Trigonal CaLuTeSe from first principles

CaLuTeSe was built from CaYTeSe (R3m) by replacing Y by Lu.

Method
Structure relaxed by r2SCAN in our DFT code. Relaxed separately: PBEsol (our DFT code).

Computing times, on virtual CPUs of a shared AMD EPYC server
Method | k-points | One run
r2SCAN (our DFT code) | 10×10×10 | 89 s on 1 CPU
PBEsol (our DFT code) | 10×10×10 | 55 s on 1 CPU
TPSS (VASP) | 10×10×10 | not given
r2SCAN-L (VASP) | 10×10×10 | not given
HSE03 (our DFT code) | 8×8×8 | 55 s on 6 CPUs
HSE06 (our DFT code) | 8×8×8 | 64 s on 6 CPUs
One run is the wall time to compute the 4-atom cell from scratch, at fixed geometry with those k-points, plus any analysis of its bands, orbitals and charges, which differs between methods.

The plasma energy is the unscreened one, from the bands' slopes on the Fermi surface, which was sampled on a fine grid of its own, and not on the k-mesh. It is not the plasmon's energy, which is shifted by transitions between bands. Among metals that have been measured, Drude fits to optical data mostly come within 10% of such values for simple and noble metals. They are up to about 40% lower for transition metals and their compounds, and lower still for strongly correlated ones. The mean over directions is a root mean square. The resistivity is only the part that phonons cause in a perfect, ordered crystal, by the Boltzmann equation with harmonic phonons and no thermal expansion. In tests, half of 74 compounds measured 1.1 to 2 times r2SCAN's value, or 1.2 to 2.1 times PBEsol's, in part from their defects. A quarter measured more, carbides often several times as much, and a few about a third less than was computed. The mean over directions is the inverse of the mean conductivity, and is near a polycrystal's value.

Properties
Property | Method and value
Formation energy (eV/atom) | r2SCAN gives −1.799, PBEsol gives −1.603
Volume per atom (Å³) | r2SCAN gives 26.48, PBEsol gives 25.54
Resistivity from phonons at 300 K (mean over directions), in μΩ cm | r2SCAN gives 37.5, PBEsol gives 32.0
Drude plasma energy (mean over directions), in eV | r2SCAN gives 3.98, PBEsol gives 4.04

It has no band gap in r2SCAN. It has none in HSE03 or HSE06 either. Local-orbital rev-vdW-DF2 in the program CP2K has no result, as it failed a test of convergence.

Stability
At 0 K, r2SCAN finds no imaginary vibration in a supercell of 256 atoms.

Structure
The crystal is trigonal, R3m (No. 160, hexagonal axes), with a = 4.181 Å, c = 20.991 Å. Its sites are Ca 3a (0, 0, 0.0002); Se 3a (0, 0, 0.7459); Lu 3a (0, 0, 0.4850); Te 3a (0, 0, 0.2380).